Computed properties of ZrTl2Ga (I4/mmm)

This crystal was built from ZrIn2Ga (I4/mmm) by replacing In by Tl.

Method
Structure relaxed by r2SCAN in our DFT code. Relaxed separately: the hybrid HSE06 (our DFT code), PBEsol (Quantum ESPRESSO) and the hybrid HISS+SOC (our DFT code).

Computing times, on virtual CPUs of a shared Intel Xeon server
Method | k-points | One run
r2SCAN (our DFT code) | 9×9×9 | 45 s on 1 CPU
r2SCAN (GPAW) | 9×9×9 | not given
PBEsol (Quantum ESPRESSO) | 9×9×9 | not given
SCAN (VASP) | 9×9×9 | not given
OFR2 (VASP) | 9×9×9 | not given
HSE06 (our DFT code) | 7×7×7 | 82 s on 2 CPUs
HISS+SOC (our DFT code) | 7×7×7 | 2.9 min on 8 CPUs
RPA@r2SCAN (VASP) | n/a | not given
One run is the wall time to compute the 4-atom cell from scratch, at fixed geometry with those k-points, plus any analysis of its bands, orbitals and charges, which differs between methods. The RPA's time for a cell covers about twenty starts of its program, on the primitive cell and several k-meshes, which count as one run.

The Fermi velocity is from interpolated bands, which at times puts it 10 to 20% too low. HSE06 tends to make a metal's bands too wide and its moments too large, so a GGA is often nearer to measurement. HISS+SOC tends to make a metal's bands too wide and its moments too large, so a GGA is often nearer to measurement. HISS is a doubly range-separated hybrid on PBE, with exact exchange only at middle range. The density of states is a broadened average over interpolated bands, and can be 20% or more from the value at the Fermi level itself.

Properties
Property | Method and value
Formation energy (eV/atom) | r2SCAN gives −0.069, HSE06 gives −0.097, PBEsol gives −0.109
Volume per atom (Å³) | r2SCAN gives 21.89, HSE06 gives 21.74, PBEsol gives 21.25, HISS+SOC gives 21.30
Bulk modulus (GPa) | HSE06 gives 82
Density of states at E_F (states/eV per atom) | r2SCAN gives 0.30, HSE06 gives 0.27, PBEsol gives 0.34, HISS+SOC gives 0.27
Highest phonon at Γ (cm⁻¹) | HSE06 gives 169
Mean Fermi velocity (10⁵ m/s) | r2SCAN gives 7.7, HSE06 gives 8.5, PBEsol gives 6.9, HISS+SOC gives 8.4

It has no band gap in r2SCAN. It has none in HSE06 or HISS+SOC either.

Stability
At 0 K, HSE06 finds no imaginary vibration at the zone centre. The RPA's numerical error is about 5 meV per atom in a crystal with a clear gap and 15 in one without, or at times three times that, so it doesn't resolve smaller differences. In RPA@r2SCAN (VASP), at the r2SCAN geometry, this crystal's formation energy from the elements is −0.072 eV/atom.

Structure
The crystal is tetragonal (I4/mmm). Its primitive cell in POSCAR format:
ZrTl2Ga
1.0
0 -4.1762 0
-4.1762 0 0
2.0881 -2.0881 -5.0215
Ga Zr Tl
1 1 2
Direct
0.5 0.5 0
0 0 0
0.75 0.75 0.5
0.25 0.25 0.5